Relaxed structures: InGa2PAs2

In InGa2PAs2, every As atom was replaced by Sb or Bi. Each began in the structure of InGa2PAs2, and the atoms and the lattice relaxed within its symmetry.

InGa2PAs2 (I-4m2), relaxed in r2SCAN (our DFT code):
{"group": "I-4m2", "cell": {"a": 4.046, "c": 17.349}, "sites": [["As", "4f", 0, 0.5, 0.5943], ["Ga", "4e", 0, 0, 0.3255], ["In", "2a", 0, 0, 0], ["P", "2c", 0, 0.5, 0.25]]}

InGa2PAs2 (I-4m2), relaxed in r2SCANh (our DFT code):
{"group": "I-4m2", "cell": {"a": 4.037, "c": 17.309}, "sites": [["As", "4f", 0, 0.5, 0.5941], ["Ga", "4e", 0, 0, 0.3256], ["In", "2a", 0, 0, 0], ["P", "2c", 0, 0.5, 0.25]]}

InGa2PAs2 (I-4m2), relaxed in optB88-vdW (SIESTA):
{"group": "I-4m2", "cell": {"a": 4.118, "c": 17.62}, "sites": [["As", "4f", 0, 0.5, 0.5939], ["Ga", "4e", 0, 0, 0.3257], ["In", "2a", 0, 0, 0], ["P", "2c", 0, 0.5, 0.25]]}

InGa2PSb2 (I-4m2), relaxed in r2SCAN (our DFT code):
{"group": "I-4m2", "cell": {"a": 4.261, "c": 18.303}, "sites": [["Ga", "4e", 0, 0, 0.3189], ["In", "2a", 0, 0, 0], ["P", "2c", 0, 0.5, 0.25], ["Sb", "4f", 0, 0.5, 0.5969]]}

InGa2PSb2 (I-4m2), relaxed in r2SCANh (our DFT code):
{"group": "I-4m2", "cell": {"a": 4.25, "c": 18.249}, "sites": [["Ga", "4e", 0, 0, 0.319], ["In", "2a", 0, 0, 0], ["P", "2c", 0, 0.5, 0.25], ["Sb", "4f", 0, 0.5, 0.5968]]}

InGa2PSb2 (I-4m2), relaxed in HSE06 (our DFT code):
{"group": "I-4m2", "cell": {"a": 4.264, "c": 18.293}, "sites": [["Ga", "4e", 0, 0, 0.3191], ["In", "2a", 0, 0, 0], ["P", "2c", 0, 0.5, 0.25], ["Sb", "4f", 0, 0.5, 0.5966]]}

InGa2PBi2 (I-4m2), relaxed in r2SCAN (our DFT code):
{"group": "I-4m2", "cell": {"a": 4.341, "c": 18.856}, "sites": [["Bi", "4f", 0, 0.5, 0.5981], ["Ga", "4e", 0, 0, 0.3159], ["In", "2a", 0, 0, 0], ["P", "2c", 0, 0.5, 0.25]]}

InGa2PBi2 (I-4m2), relaxed in HSE06 (our DFT code):
{"group": "I-4m2", "cell": {"a": 4.343, "c": 18.809}, "sites": [["Bi", "4f", 0, 0.5, 0.5977], ["Ga", "4e", 0, 0, 0.3163], ["In", "2a", 0, 0, 0], ["P", "2c", 0, 0.5, 0.25]]}

InGa2PBi2 (I-4m2), relaxed in optB88-vdW (SIESTA):
{"group": "I-4m2", "cell": {"a": 4.413, "c": 19.254}, "sites": [["Bi", "4f", 0, 0.5, 0.5979], ["Ga", "4e", 0, 0, 0.3158], ["In", "2a", 0, 0, 0], ["P", "2c", 0, 0.5, 0.25]]}

InGa2PSb2 (I-4m2), held on the lattice of InGa2PAs2, relaxed in r2SCAN (our DFT code):
{"group": "I-4m2", "cell": {"a": 4.047, "c": 17.336}, "sites": [["Ga", "4e", 0, 0, 0.3174], ["In", "2a", 0, 0, 0], ["P", "2c", 0, 0.5, 0.25], ["Sb", "4f", 0, 0.5, 0.5979]]}

InGa2PSb2 (I-4m2), held on the lattice of InGa2PAs2, relaxed in HSE06 (our DFT code):
{"group": "I-4m2", "cell": {"a": 4.055, "c": 17.349}, "sites": [["Ga", "4e", 0, 0, 0.3176], ["In", "2a", 0, 0, 0], ["P", "2c", 0, 0.5, 0.25], ["Sb", "4f", 0, 0.5, 0.5976]]}
